Relaxed structures: SnO2

The amount of P in strained SnO2 was varied, by putting it in place of one O atom (site 2 of 2) in cells of 24, 12 and 6 atoms. In each cell the atoms and the lattice normal to the strained plane relaxed.

P substituting for O (site 2 of 2) in SnO2 (Cmmm), under -2.4% of biaxial strain in the (110) plane, 6.25% P, spin-polarized, relaxed in PBE (VASP):
{"group": "Imm2", "cell": {"a": 6.669, "b": 12.659, "c": 7.238}, "sites": [["O", "2a", 0, 0, 0.3107], ["O", "2a", 0, 0, 0.6988], ["O", "2b", 0, 0.5, 0.6824], ["O", "4d", 0, 0.2427, 0.6996], ["O", "4d", 0, 0.2458, 0.3102], ["O", "8e", 0.1914, 0.1258, 0.0128], ["O", "8e", 0.1948, 0.3721, 0.981], ["P", "2b", 0, 0.5, 0.2838], ["Sn", "2a", 0, 0, 0.0085], ["Sn", "2b", 0, 0.5, 0.9521], ["Sn", "4d", 0, 0.1225, 0.502], ["Sn", "4d", 0, 0.2504, 0.0174], ["Sn", "4d", 0, 0.3634, 0.5149]]}

P substituting for O (site 2 of 2) in SnO2 (Cmmm), under -2.4% of biaxial strain in the (110) plane, 12.5% P, relaxed in PBE (VASP):
12
Lattice="3.1647 3.6418 4.2253 3.1647 -3.6418 -4.2253 -3.1647 3.0276 -3.7099" pbc="T T T"
O -0.014 -0.292 -5.283
Sn 1.598 -0.29 -3.94
O -1.525 1.749 -3.425
O 1.496 1.749 -3.425
Sn 3.15 3.036 -3.118
O 3.15 -0.43 -2.443
P -0.014 4.044 -1.63
Sn 3.15 0.038 -0.388
O 1.399 1.301 -0.244
O 4.901 1.301 -0.244
Sn 1.538 3.352 0.285
O 3.15 2.682 1.75

P substituting for O (site 2 of 2) in SnO2 (Cmmm), under -2.4% of biaxial strain in the (110) plane, 25% P, relaxed in PBE (VASP):
6
Lattice="-3.1647 0 0 0 -3.6492 -4.6648 0 -3.0201 4.1627" pbc="T T T"
P -3.151 -3.976 -2.018
O -1.568 -1.163 -0.462
Sn -1.568 -3.314 0.049
O -1.568 -5.49 0.191
O -3.151 -3.12 1.353
Sn -3.151 -2.765 3.687
